Relaxed structures: Sn7Se5Te2

Shear strain was applied to Sn7Se5Te2 between [11-20] and [0001]. The strain is the decrease of the right angle between them, in hundredths of a radian. Indices refer to the conventional cell of the ordered crystal (R-3m). On the cubic axes of the simpler crystal in which Se and Te aren't told apart, [0001] is of the type <111> and [11-20] is of the type <110>. Only the atoms relaxed in the strained cells.

Sn7Se5Te2 (R-3m), relaxed in HISS (our DFT code):
{"group": "R-3m", "cell": {"a": 4.317, "c": 73.856}, "sites": [["Se", "3b", 0, 0, 0.5], ["Se", "6c", 0, 0, 0.0745], ["Se", "6c", 0, 0, 0.2128], ["Sn", "3a", 0, 0, 0], ["Sn", "6c", 0, 0, 0.1436], ["Sn", "6c", 0, 0, 0.2816], ["Sn", "6c", 0, 0, 0.4309], ["Te", "6c", 0, 0, 0.3592]]}

Sn7Se5Te2 (R-3m), relaxed in HSE06 (our DFT code):
{"group": "R-3m", "cell": {"a": 4.323, "c": 73.943}, "sites": [["Se", "3b", 0, 0, 0.5], ["Se", "6c", 0, 0, 0.0745], ["Se", "6c", 0, 0, 0.2128], ["Sn", "3a", 0, 0, 0], ["Sn", "6c", 0, 0, 0.1436], ["Sn", "6c", 0, 0, 0.2815], ["Sn", "6c", 0, 0, 0.4309], ["Te", "6c", 0, 0, 0.3592]]}

Sn7Se5Te2 (R-3m), relaxed in rev-vdW-DF2 (CP2K):
{"group": "R-3m", "cell": {"a": 4.391, "c": 74.941}, "sites": [["Se", "3b", 0, 0, 0.5], ["Se", "6c", 0, 0, 0.0745], ["Se", "6c", 0, 0, 0.2128], ["Sn", "3a", 0, 0, 0], ["Sn", "6c", 0, 0, 0.1436], ["Sn", "6c", 0, 0, 0.2816], ["Sn", "6c", 0, 0, 0.4309], ["Te", "6c", 0, 0, 0.3592]]}

Sn7Se5Te2 (R-3m), +2.25% shear strain between [11-20] and [0001], relaxed in r2SCAN (our DFT code):
{"group": "P-1", "cell": {"a": 4.33, "b": 4.33, "c": 24.716, "alpha": 85.62, "beta": 89.36, "gamma": 60.0}, "sites": [["Se", "1f", 0.5, 0, 0.5], ["Se", "2i", 0.0726, 0.8528, 0.2239], ["Se", "2i", 0.2139, 0.5733, 0.6383], ["Sn", "1a", 0, 0, 0], ["Sn", "2i", 0.1431, 0.7133, 0.4311], ["Sn", "2i", 0.2855, 0.433, 0.8442], ["Sn", "2i", 0.4289, 0.1401, 0.2933], ["Te", "2i", 0.3579, 0.2828, 0.0778]]}

Sn7Se5Te2 (R-3m), +2.25% shear strain between [11-20] and [0001], relaxed in PBEsol (our DFT code):
{"group": "P-1", "cell": {"a": 4.277, "b": 4.277, "c": 24.417, "alpha": 89.36, "beta": 85.62, "gamma": 60.0}, "sites": [["Se", "1g", 0, 0.5, 0.5], ["Se", "2i", 0.1477, 0.9271, 0.7758], ["Se", "2i", 0.4265, 0.7862, 0.3619], ["Sn", "1a", 0, 0, 0], ["Sn", "2i", 0.1392, 0.4296, 0.2934], ["Sn", "2i", 0.287, 0.8567, 0.5689], ["Sn", "2i", 0.4345, 0.2842, 0.8438], ["Te", "2i", 0.2824, 0.3582, 0.078]]}

Sn7Se5Te2 (R-3m), +2.25% shear strain between [11-20] and [0001], relaxed in HISS (our DFT code):
{"group": "P-1", "cell": {"a": 4.316, "b": 4.316, "c": 24.701, "alpha": 89.36, "beta": 85.63, "gamma": 60.0}, "sites": [["Se", "1g", 0, 0.5, 0.5], ["Se", "2i", 0.1467, 0.9277, 0.7767], ["Se", "2i", 0.4269, 0.7859, 0.3615], ["Sn", "1a", 0, 0, 0], ["Sn", "2i", 0.1433, 0.4265, 0.2927], ["Sn", "2i", 0.2853, 0.858, 0.5691], ["Sn", "2i", 0.4303, 0.2875, 0.8448], ["Te", "2i", 0.2834, 0.3576, 0.0774]]}

Sn7Se5Te2 (R-3m), +2.25% shear strain between [11-20] and [0001], relaxed in HSE06 (our DFT code):
{"group": "P-1", "cell": {"a": 4.323, "b": 4.323, "c": 24.727, "alpha": 85.63, "beta": 89.36, "gamma": 60.0}, "sites": [["Se", "1f", 0.5, 0, 0.5], ["Se", "2i", 0.0724, 0.8531, 0.2235], ["Se", "2i", 0.214, 0.5732, 0.6384], ["Sn", "1a", 0, 0, 0], ["Sn", "2i", 0.1425, 0.714, 0.4309], ["Sn", "2i", 0.2862, 0.432, 0.8446], ["Sn", "2i", 0.4278, 0.1415, 0.2928], ["Te", "2i", 0.3578, 0.2831, 0.0776]]}

Sn7Se5Te2 (R-3m), +2.25% shear strain between [11-20] and [0001], relaxed in rev-vdW-DF2 (CP2K):
{"group": "P-1", "cell": {"a": 4.391, "b": 4.391, "c": 25.067, "alpha": 89.36, "beta": 85.62, "gamma": 60.0}, "sites": [["Se", "1g", 0, 0.5, 0.5], ["Se", "2i", 0.147, 0.9274, 0.7766], ["Se", "2i", 0.4267, 0.7861, 0.3615], ["Sn", "1a", 0, 0, 0], ["Sn", "2i", 0.1401, 0.429, 0.2928], ["Sn", "2i", 0.2867, 0.857, 0.5691], ["Sn", "2i", 0.4333, 0.285, 0.8449], ["Te", "2i", 0.2828, 0.358, 0.0776]]}

Sn7Se5Te2 (R-3m), +4.5% shear strain between [11-20] and [0001], relaxed in r2SCAN (our DFT code):
{"group": "P-1", "cell": {"a": 4.33, "b": 4.33, "c": 24.672, "alpha": 86.26, "beta": 88.71, "gamma": 60.01}, "sites": [["Se", "1f", 0.5, 0, 0.5], ["Se", "2i", 0.0706, 0.8548, 0.2239], ["Se", "2i", 0.215, 0.5722, 0.6383], ["Sn", "1a", 0, 0, 0], ["Sn", "2i", 0.1424, 0.714, 0.4311], ["Sn", "2i", 0.2899, 0.4283, 0.8443], ["Sn", "2i", 0.4265, 0.1426, 0.2932], ["Te", "2i", 0.3565, 0.2842, 0.0778]]}

Sn7Se5Te2 (R-3m), +4.5% shear strain between [11-20] and [0001], relaxed in PBEsol (our DFT code):
{"group": "P-1", "cell": {"a": 4.277, "b": 4.277, "c": 24.373, "alpha": 88.71, "beta": 86.26, "gamma": 60.01}, "sites": [["Se", "1g", 0, 0.5, 0.5], ["Se", "2i", 0.1458, 0.9289, 0.7758], ["Se", "2i", 0.4275, 0.7852, 0.3619], ["Sn", "1a", 0, 0, 0], ["Sn", "2i", 0.1404, 0.4283, 0.2934], ["Sn", "2i", 0.2867, 0.857, 0.5688], ["Sn", "2i", 0.4317, 0.287, 0.8438], ["Te", "2i", 0.2836, 0.3571, 0.078]]}

Sn7Se5Te2 (R-3m), +4.5% shear strain between [11-20] and [0001], relaxed in HISS (our DFT code):
{"group": "P-1", "cell": {"a": 4.317, "b": 4.317, "c": 24.657, "alpha": 88.71, "beta": 86.27, "gamma": 60.01}, "sites": [["Se", "1g", 0, 0.5, 0.5], ["Se", "2i", 0.1441, 0.9301, 0.7768], ["Se", "2i", 0.4283, 0.7846, 0.3614], ["Sn", "1a", 0, 0, 0], ["Sn", "2i", 0.1478, 0.4218, 0.2926], ["Sn", "2i", 0.2837, 0.8598, 0.5692], ["Sn", "2i", 0.424, 0.2938, 0.845], ["Te", "2i", 0.2852, 0.3558, 0.0774]]}

Sn7Se5Te2 (R-3m), +4.5% shear strain between [11-20] and [0001], relaxed in HSE06 (our DFT code):
{"group": "P-1", "cell": {"a": 4.323, "b": 4.323, "c": 24.683, "alpha": 86.27, "beta": 88.71, "gamma": 60.01}, "sites": [["Se", "1f", 0.5, 0, 0.5], ["Se", "2i", 0.0702, 0.8555, 0.2235], ["Se", "2i", 0.2152, 0.5719, 0.6385], ["Sn", "1a", 0, 0, 0], ["Sn", "2i", 0.1417, 0.7146, 0.4309], ["Sn", "2i", 0.2904, 0.428, 0.8446], ["Sn", "2i", 0.4254, 0.1436, 0.2928], ["Te", "2i", 0.3563, 0.2846, 0.0776]]}

Sn7Se5Te2 (R-3m), +4.5% shear strain between [11-20] and [0001], relaxed in rev-vdW-DF2 (CP2K):
{"group": "P-1", "cell": {"a": 4.391, "b": 4.391, "c": 25.022, "alpha": 88.71, "beta": 86.26, "gamma": 60.01}, "sites": [["Se", "1g", 0, 0.5, 0.5], ["Se", "2i", 0.1451, 0.9294, 0.7766], ["Se", "2i", 0.4278, 0.785, 0.3615], ["Sn", "1a", 0, 0, 0], ["Sn", "2i", 0.1423, 0.4268, 0.2928], ["Sn", "2i", 0.286, 0.8577, 0.5691], ["Sn", "2i", 0.4297, 0.2886, 0.8449], ["Te", "2i", 0.284, 0.3568, 0.0776]]}

Sn7Se5Te2 (R-3m), +6.75% shear strain between [11-20] and [0001], relaxed in r2SCAN (our DFT code):
{"group": "P-1", "cell": {"a": 4.33, "b": 4.33, "c": 24.631, "alpha": 86.89, "beta": 88.07, "gamma": 60.03}, "sites": [["Se", "1f", 0.5, 0, 0.5], ["Se", "2i", 0.0684, 0.8568, 0.2239], ["Se", "2i", 0.2162, 0.5711, 0.6383], ["Sn", "1a", 0, 0, 0], ["Sn", "2i", 0.1419, 0.7142, 0.4311], ["Sn", "2i", 0.2943, 0.424, 0.8444], ["Sn", "2i", 0.4245, 0.144, 0.2932], ["Te", "2i", 0.3551, 0.2857, 0.0778]]}

Sn7Se5Te2 (R-3m), +6.75% shear strain between [11-20] and [0001], relaxed in PBEsol (our DFT code):
{"group": "P-1", "cell": {"a": 4.277, "b": 4.277, "c": 24.333, "alpha": 88.07, "beta": 86.9, "gamma": 60.03}, "sites": [["Se", "1g", 0, 0.5, 0.5], ["Se", "2i", 0.1441, 0.9306, 0.7758], ["Se", "2i", 0.4285, 0.7843, 0.3618], ["Sn", "1a", 0, 0, 0], ["Sn", "2i", 0.1412, 0.4272, 0.2935], ["Sn", "2i", 0.2867, 0.8573, 0.5688], ["Sn", "2i", 0.4291, 0.2896, 0.8438], ["Te", "2i", 0.2846, 0.3561, 0.078]]}

Sn7Se5Te2 (R-3m), +6.75% shear strain between [11-20] and [0001], relaxed in HISS (our DFT code):
{"group": "P-1", "cell": {"a": 4.317, "b": 4.317, "c": 24.616, "alpha": 88.07, "beta": 86.91, "gamma": 60.03}, "sites": [["Se", "1g", 0, 0.5, 0.5], ["Se", "2i", 0.1417, 0.9325, 0.7768], ["Se", "2i", 0.4295, 0.7834, 0.3614], ["Sn", "1a", 0, 0, 0], ["Sn", "2i", 0.1507, 0.4169, 0.2924], ["Sn", "2i", 0.283, 0.8615, 0.5693], ["Sn", "2i", 0.4181, 0.3006, 0.8452], ["Te", "2i", 0.2869, 0.354, 0.0773]]}

Sn7Se5Te2 (R-3m), +6.75% shear strain between [11-20] and [0001], relaxed in HSE06 (our DFT code):
{"group": "P-1", "cell": {"a": 4.323, "b": 4.323, "c": 24.643, "alpha": 86.91, "beta": 88.07, "gamma": 60.03}, "sites": [["Se", "1f", 0.5, 0, 0.5], ["Se", "2i", 0.068, 0.8577, 0.2235], ["Se", "2i", 0.2164, 0.5707, 0.6385], ["Sn", "1a", 0, 0, 0], ["Sn", "2i", 0.1406, 0.7155, 0.4309], ["Sn", "2i", 0.2952, 0.4229, 0.8448], ["Sn", "2i", 0.4222, 0.1465, 0.2927], ["Te", "2i", 0.3548, 0.2861, 0.0775]]}

Sn7Se5Te2 (R-3m), +6.75% shear strain between [11-20] and [0001], relaxed in rev-vdW-DF2 (CP2K):
{"group": "P-1", "cell": {"a": 4.392, "b": 4.392, "c": 24.981, "alpha": 88.07, "beta": 86.89, "gamma": 60.03}, "sites": [["Se", "1g", 0, 0.5, 0.5], ["Se", "2i", 0.1434, 0.9313, 0.7766], ["Se", "2i", 0.4288, 0.784, 0.3615], ["Sn", "1a", 0, 0, 0], ["Sn", "2i", 0.1446, 0.4247, 0.2927], ["Sn", "2i", 0.2852, 0.8583, 0.5691], ["Sn", "2i", 0.4257, 0.2923, 0.845], ["Te", "2i", 0.2852, 0.3556, 0.0776]]}
